Trigonal NaAgC2N2 from first principles

The starting structure is Crystallography Open Database 2020359.

Our DFT code relaxed the cell in r2SCAN, with our DFT code's soft PAW datasets, plane waves to 500 eV, Gaussian smearing of 0.02 eV. A copy was also relaxed with the hybrid HSE06 (our DFT code), PBEsol (our DFT code) and the machine-learned potential MACE-MPA-0.

Computing times, on virtual CPUs of a shared AMD EPYC server
Method | k-points | One run
r2SCAN (our DFT code) | 8×8×8 | 71 s on 1 CPU
r2SCAN (VASP) | 8×8×8 | not given
PBEsol (our DFT code) | 8×8×8 | 39 s on 1 CPU
SCAN (VASP) | 8×8×8 | not given
TASK (VASP) | 8×8×8 | not given
HSE06 (our DFT code) | 8×8×8 | 2 min on 6 CPUs
HSEsol (our DFT code) | 4×4×4 | 32 s on 1 CPU
MACE-MPA-0 | n/a | under 1 s on 1 CPU
One run is the wall time to compute the 6-atom cell from scratch, at fixed geometry with those k-points, plus any analysis of its bands, orbitals and charges, which differs between methods.

The formation energy's elemental references include diamond-cubic C.

The crystal is trigonal (R-3m). Its primitive cell in POSCAR format:
NaAgC2N2
1.0
0 3.6198 0
3.1252 1.8099 0.2453
-0.3293 -1.8099 -9.157
C N Na Ag
2 2 1 1
Direct
0.4255 0.4255 0.7765
0.5745 0.5745 0.2235
0.383 0.383 0.649
0.617 0.617 0.351
0 0 0.5
0.5 0.5 0

Na has 6 N at 2.49 Å.

Property | r2SCAN | HSE06 | PBEsol | MACE-MPA-0
Band gap (eV) | 2.80 | 4.06 | 2.36 | n/a
Formation energy (eV/atom) | −0.051 | 0.020 | 0.100 | −0.046
Volume per atom (Å³) | 17.22 | 18.78 | 17.17 | 19.13
Bulk modulus (GPa) | n/a | n/a | 22 | n/a
Harmonic-mean electron mass (m_e) | 0.592 | n/a | 0.555 | n/a
Harmonic-mean hole mass (m_e) | 2.06 | n/a | 1.93 | n/a
Shear modulus (GPa) | n/a | n/a | 5 | n/a

In r2SCAN the gap is indirect; the valence edge is mainly Ag d and Ag s; the conduction edge is mainly Ag p and N p.

At 0 K, PBEsol finds no imaginary vibration at the zone centre, though MACE-MPA-0 finds almost no stiffness against one strain.